Relaxed structures: InGa2Sb3

Films of InGa2Sb3 with (100) faces were cut to different thicknesses. Each has the bulk's composition, and bare surfaces. Indices refer to the conventional cell of the ordered crystal (I-4m2). On the cubic axes of the simpler crystal in which Ga and In aren't told apart, (100) is of the type {110}. The in-plane lattice was held at the bulk's, and all atoms relaxed.

The (100) surface of InGa2Sb3 (I-4m2), 8.9 Å film, relaxed in r2SCAN (VASP):
24
Lattice="4.4417 0 0 0 18.8041 0 0 0 19.6461" pbc="T T F"
Sb 0 4.754 6.198
Sb 0 11.153 6.163
Sb 0 16.89 6.231
Ga 2.221 5.972 7.029
In 2.221 18.393 6.995
Ga 2.221 12.321 7.069
Ga 0 3.358 8.484
In 0 9.652 8.589
Ga 0 15.743 8.648
Sb 2.221 1.844 8.657
Sb 2.221 7.918 8.803
Sb 2.221 14.228 8.897
Sb 0 4.825 10.749
Sb 0 17.32 10.843
Ga 2.221 6.341 10.998
Sb 0 11.247 10.989
In 2.221 0.25 11.057
Ga 2.221 12.761 11.162
Ga 0 2.919 12.577
Ga 0 15.374 12.617
In 0 8.991 12.651
Sb 2.221 7.488 13.415
Sb 2.221 14.156 13.448
Sb 2.221 1.751 13.483

The (100) surface of InGa2Sb3 (I-4m2), 8.9 Å film, relaxed in PBEsol (VASP):
24
Lattice="4.4307 0 0 0 18.6857 0 0 0 19.6461" pbc="T T F"
Sb 0 4.727 6.2
Sb 0 11.085 6.166
Sb 0 16.774 6.245
In 2.215 18.253 7.049
Ga 2.215 5.931 7.053
Ga 2.215 12.237 7.095
Ga 0 3.339 8.478
In 0 9.605 8.587
Sb 2.215 1.837 8.673
Ga 0 15.645 8.657
Sb 2.215 7.883 8.813
Sb 2.215 14.141 8.917
Sb 0 4.798 10.729
Sb 0 17.226 10.833
Ga 2.215 6.302 10.989
Sb 0 11.18 10.973
In 2.215 0.262 11.059
Ga 2.215 12.682 11.168
Ga 0 2.894 12.551
In 0 8.91 12.597
Ga 0 15.274 12.593
Sb 2.215 7.432 13.402
Sb 2.215 14.07 13.446
Sb 2.215 1.742 13.48
